MnAu5 (Cmmm)

This crystal was derived from MnPt5 (Cmmm) by replacing Pt by Ni, then replacing Ni by Au.

How was it computed?
Structure relaxed by PBEsol in the program VASP. Relaxed separately: the machine-learned potential PET-OMat-S.

Computing times, on virtual CPUs of a shared Intel Xeon server
Method | k-points | One run
PBEsol (VASP) | 12×12×11 | not given
r2SCAN (VASP) | 12×12×11 | not given
PET-OMat-S | n/a | under 1 s on 1 CPU
PBEsol+DMFT (w2dynamics) | 8×10×10 | 8.9 min on 8 CPUs
One run is the wall time to compute the 6-atom cell from scratch, at fixed geometry with those k-points, plus any analysis of its bands, orbitals and charges, which differs between methods. DMFT's k-points and times are for primitive cells, which can have fewer atoms, and one run covers its bands and all the iterations of its loop.

The formation energy's elemental references include antiferromagnetic fcc Mn. The density of states is a broadened average over interpolated bands, and can be 20% or more from the value at the Fermi level itself. Bulk MnAu5 was computed with parallel spins. At its relaxed geometry under PBEsol, one antiparallel start ends within 15 meV per magnetic atom, so the true order is left open.

Where are the atoms?
data_MnAu5
_symmetry_space_group_name_H-M 'Cmmm'
_symmetry_Int_Tables_number 65
_cell_length_a 4.062
_cell_length_b 12.2
_cell_length_c 4.012
_cell_angle_alpha 90
_cell_angle_beta 90
_cell_angle_gamma 90
loop_
_atom_site_label
_atom_site_fract_x
_atom_site_fract_y
_atom_site_fract_z
Mn1 0 0 0
Au1 0 0.5 0.5
Au2 0 0.3378 0
Au3 0 0.1632 0.5

What does the calculation predict?
Formation energy (eV/atom): PBEsol gives −0.023, PET-OMat-S gives −0.071
Spin moment per atom (μB): PBEsol gives 0.71
Volume per atom (Å³): PBEsol gives 16.57, PET-OMat-S gives 17.48
Bulk modulus (GPa): PET-OMat-S gives 128
Density of states at E_F (states/eV per atom): PBEsol gives 0.38

It has no band gap in PBEsol. Dynamical mean-field theory (PBEsol+DMFT in w2dynamics; U = 6 eV and J = 0.76 eV on Mn d) describes the paramagnet at 600 K. Such results depend on U and J. The paramagnet is a metal whose carriers scatter strongly off the large moments of Mn, so no mass enhancement is given. It has unscreened d moments of up to 3.9 μB.

What is known of its stability?
At 0 K, PET-OMat-S finds no imaginary vibration in a supercell of 48 atoms.